Relaxed structures: CaGaAlS4

In CaGaAlS4, one Ga atom in 6 was replaced by Co, Zn or Sn. All runs used one cell of 42 atoms, in which the atoms and the lattice relaxed.

CaGaAlS4 (C2/c), relaxed in r2SCAN:
{"group": "C2/c", "cell": {"a": 7.548, "b": 11.315, "c": 7.468, "beta": 90.01}, "sites": [["Al", "4e", 0, 0.3622, 0.25], ["Ca", "4a", 0, 0, 0], ["Ga", "4e", 0, 0.3591, 0.75], ["S", "8f", 0, 0.2481, 0.0028], ["S", "8f", 0.2218, 0.4991, 0.25]]}

CaGaAlS4 (C2/c), relaxed in PBEsol:
{"group": "C2/c", "cell": {"a": 7.478, "b": 11.274, "c": 7.429, "beta": 90.01}, "sites": [["Al", "4e", 0, 0.3616, 0.25], ["Ca", "4a", 0, 0, 0], ["Ga", "4e", 0, 0.3583, 0.75], ["S", "8f", 0, 0.246, 0.0027], ["S", "8f", 0.2233, 0.4995, 0.25]]}

Co substituting for Ga in CaGaAlS4 (C2/c), 1 in 6, spin-polarized, relaxed in r2SCAN:
{"group": "C2", "cell": {"a": 16.749, "b": 11.299, "c": 10.615, "beta": 108.12}, "sites": [["Al", "2a", 0, 0.2207, 0], ["Al", "2b", 0, 0.4507, 0.5], ["Al", "4c", 0.1658, 0.9451, 0.8312], ["Al", "4c", 0.1669, 0.7209, 0.332], ["Ca", "4c", 0.0832, 0.5825, 0.9151], ["Ca", "4c", 0.0836, 0.0833, 0.4164], ["Ca", "4c", 0.2488, 0.5828, 0.7495], ["Co", "2b", 0, 0.7257, 0.5], ["Ga", "2a", 0, 0.9426, 0], ["Ga", "4c", 0.1662, 0.4423, 0.3341], ["Ga", "4c", 0.1666, 0.2238, 0.834], ["S", "4c", 0.0739, 0.5867, 0.6481], ["S", "4c", 0.0746, 0.0839, 0.1481], ["S", "4c", 0.0816, 0.8315, 0.9109], ["S", "4c", 0.0819, 0.3329, 0.4185], ["S", "4c", 0.0831, 0.8314, 0.4161], ["S", "4c", 0.0834, 0.3345, 0.92], ["S", "4c", 0.0921, 0.0833, 0.6843], ["S", "4c", 0.0928, 0.5836, 0.1843], ["S", "4c", 0.2404, 0.0807, 0.9808], ["S", "4c", 0.2407, 0.5847, 0.4815], ["S", "4c", 0.2468, 0.8316, 0.7454], ["S", "4c", 0.2481, 0.8347, 0.2478]]}

Co substituting for Ga in CaGaAlS4 (C2/c), 1 in 6, spin-polarized, relaxed in PBEsol:
{"group": "C2", "cell": {"a": 16.641, "b": 11.247, "c": 10.53, "beta": 108.31}, "sites": [["Al", "2a", 0, 0.2216, 0], ["Al", "2b", 0, 0.4508, 0.5], ["Al", "4c", 0.1655, 0.9444, 0.8302], ["Al", "4c", 0.1661, 0.7216, 0.3327], ["Ca", "4c", 0.0833, 0.5826, 0.9152], ["Ca", "4c", 0.0836, 0.0821, 0.4164], ["Ca", "4c", 0.2486, 0.5828, 0.7498], ["Co", "2b", 0, 0.7251, 0.5], ["Ga", "2a", 0, 0.942, 0], ["Ga", "4c", 0.1661, 0.4414, 0.3344], ["Ga", "4c", 0.1671, 0.2247, 0.8341], ["S", "4c", 0.0738, 0.5894, 0.6482], ["S", "4c", 0.0754, 0.0839, 0.1491], ["S", "4c", 0.0807, 0.8295, 0.9091], ["S", "4c", 0.0816, 0.8318, 0.4177], ["S", "4c", 0.0817, 0.3306, 0.4188], ["S", "4c", 0.0841, 0.3368, 0.9208], ["S", "4c", 0.0915, 0.0843, 0.6831], ["S", "4c", 0.0921, 0.583, 0.1834], ["S", "4c", 0.2409, 0.0805, 0.9815], ["S", "4c", 0.2411, 0.5844, 0.4828], ["S", "4c", 0.2461, 0.8295, 0.7435], ["S", "4c", 0.2471, 0.8369, 0.2471]]}

Zn substituting for Ga in CaGaAlS4 (C2/c), 1 in 6, spin-polarized, relaxed in r2SCAN:
{"group": "C2", "cell": {"a": 16.772, "b": 11.35, "c": 10.606, "beta": 108.64}, "sites": [["Al", "2a", 0, 0.283, 0], ["Al", "2b", 0, 0.0531, 0.5], ["Al", "4c", 0.1651, 0.7791, 0.33], ["Al", "4c", 0.166, 0.556, 0.8296], ["Ca", "4c", 0.0824, 0.414, 0.413], ["Ca", "4c", 0.0841, 0.9177, 0.9164], ["Ca", "4c", 0.2475, 0.4149, 0.2469], ["Ga", "2b", 0, 0.7767, 0.5], ["Ga", "4c", 0.1668, 0.2769, 0.835], ["Ga", "4c", 0.167, 0.0563, 0.3363], ["S", "4c", 0.0753, 0.917, 0.6482], ["S", "4c", 0.0754, 0.4137, 0.1516], ["S", "4c", 0.08, 0.665, 0.4079], ["S", "4c", 0.0834, 0.1662, 0.9192], ["S", "4c", 0.0844, 0.1665, 0.4231], ["S", "4c", 0.0855, 0.6711, 0.9103], ["S", "4c", 0.0917, 0.9179, 0.1843], ["S", "4c", 0.0932, 0.4162, 0.6826], ["S", "4c", 0.2404, 0.9124, 0.4821], ["S", "4c", 0.2407, 0.4205, 0.9802], ["S", "4c", 0.2448, 0.6656, 0.2421], ["S", "4c", 0.2465, 0.6671, 0.7413], ["Zn", "2a", 0, 0.5593, 0]]}

Zn substituting for Ga in CaGaAlS4 (C2/c), 1 in 6, spin-polarized, relaxed in PBEsol:
{"group": "C2", "cell": {"a": 16.662, "b": 11.313, "c": 10.522, "beta": 108.87}, "sites": [["Al", "2a", 0, 0.283, 0], ["Al", "2b", 0, 0.0534, 0.5], ["Al", "4c", 0.165, 0.5568, 0.8297], ["Al", "4c", 0.1652, 0.7784, 0.33], ["Ca", "4c", 0.0824, 0.4141, 0.4129], ["Ca", "4c", 0.0841, 0.9168, 0.9164], ["Ca", "4c", 0.2474, 0.4149, 0.2465], ["Ga", "2b", 0, 0.7758, 0.5], ["Ga", "4c", 0.167, 0.2762, 0.8351], ["Ga", "4c", 0.1674, 0.0568, 0.3366], ["S", "4c", 0.0757, 0.4151, 0.1522], ["S", "4c", 0.0759, 0.9166, 0.6493], ["S", "4c", 0.0802, 0.6629, 0.4085], ["S", "4c", 0.0837, 0.1643, 0.9201], ["S", "4c", 0.0844, 0.6731, 0.9099], ["S", "4c", 0.0847, 0.1684, 0.4233], ["S", "4c", 0.0913, 0.9184, 0.1834], ["S", "4c", 0.0927, 0.4154, 0.6814], ["S", "4c", 0.241, 0.9123, 0.4835], ["S", "4c", 0.2412, 0.4206, 0.981], ["S", "4c", 0.2446, 0.6635, 0.2415], ["S", "4c", 0.2454, 0.6689, 0.7399], ["Zn", "2a", 0, 0.5607, 0]]}

Sn substituting for Ga in CaGaAlS4 (C2/c), 1 in 6, spin-polarized, relaxed in r2SCAN:
{"group": "C2", "cell": {"a": 16.914, "b": 11.349, "c": 10.686, "beta": 108.7}, "sites": [["Al", "2a", 0, 0.2789, 0], ["Al", "2b", 0, 0.0521, 0.5], ["Al", "4c", 0.1664, 0.7758, 0.3349], ["Al", "4c", 0.1738, 0.5548, 0.8234], ["Ca", "4c", 0.0838, 0.4144, 0.4173], ["Ca", "4c", 0.0842, 0.9235, 0.9165], ["Ca", "4c", 0.2487, 0.9128, 0.7512], ["Ga", "2b", 0, 0.7737, 0.5], ["Ga", "4c", 0.1621, 0.0531, 0.3373], ["Ga", "4c", 0.1687, 0.2765, 0.8329], ["S", "4c", 0.074, 0.916, 0.6476], ["S", "4c", 0.0761, 0.4112, 0.1517], ["S", "4c", 0.0802, 0.1661, 0.4188], ["S", "4c", 0.0834, 0.663, 0.415], ["S", "4c", 0.0835, 0.169, 0.9176], ["S", "4c", 0.0911, 0.9113, 0.185], ["S", "4c", 0.0935, 0.4167, 0.6835], ["S", "4c", 0.1003, 0.6826, 0.8977], ["S", "4c", 0.2396, 0.9125, 0.4832], ["S", "4c", 0.2411, 0.4199, 0.9791], ["S", "4c", 0.2441, 0.1655, 0.2571], ["S", "4c", 0.2477, 0.6638, 0.25], ["Sn", "2a", 0, 0.578, 0]]}

Sn substituting for Ga in CaGaAlS4 (C2/c), 1 in 6, spin-polarized, relaxed in PBEsol:
{"group": "C2", "cell": {"a": 16.793, "b": 11.315, "c": 10.602, "beta": 108.83}, "sites": [["Al", "2a", 0, 0.2779, 0], ["Al", "2b", 0, 0.0522, 0.5], ["Al", "4c", 0.1664, 0.7752, 0.3348], ["Al", "4c", 0.1731, 0.5559, 0.8237], ["Ca", "4c", 0.084, 0.9243, 0.9166], ["Ca", "4c", 0.0841, 0.414, 0.4177], ["Ca", "4c", 0.2485, 0.913, 0.7512], ["Ga", "2b", 0, 0.7724, 0.5], ["Ga", "4c", 0.1624, 0.054, 0.3371], ["Ga", "4c", 0.1689, 0.2763, 0.8329], ["S", "4c", 0.0742, 0.915, 0.6489], ["S", "4c", 0.0771, 0.41, 0.1534], ["S", "4c", 0.0803, 0.168, 0.4188], ["S", "4c", 0.0832, 0.6605, 0.4145], ["S", "4c", 0.0839, 0.1672, 0.9176], ["S", "4c", 0.0908, 0.9118, 0.184], ["S", "4c", 0.0926, 0.4168, 0.683], ["S", "4c", 0.0993, 0.6852, 0.899], ["S", "4c", 0.24, 0.9128, 0.4842], ["S", "4c", 0.2415, 0.4202, 0.9802], ["S", "4c", 0.2448, 0.168, 0.2573], ["S", "4c", 0.2476, 0.6618, 0.2497], ["Sn", "2a", 0, 0.577, 0]]}
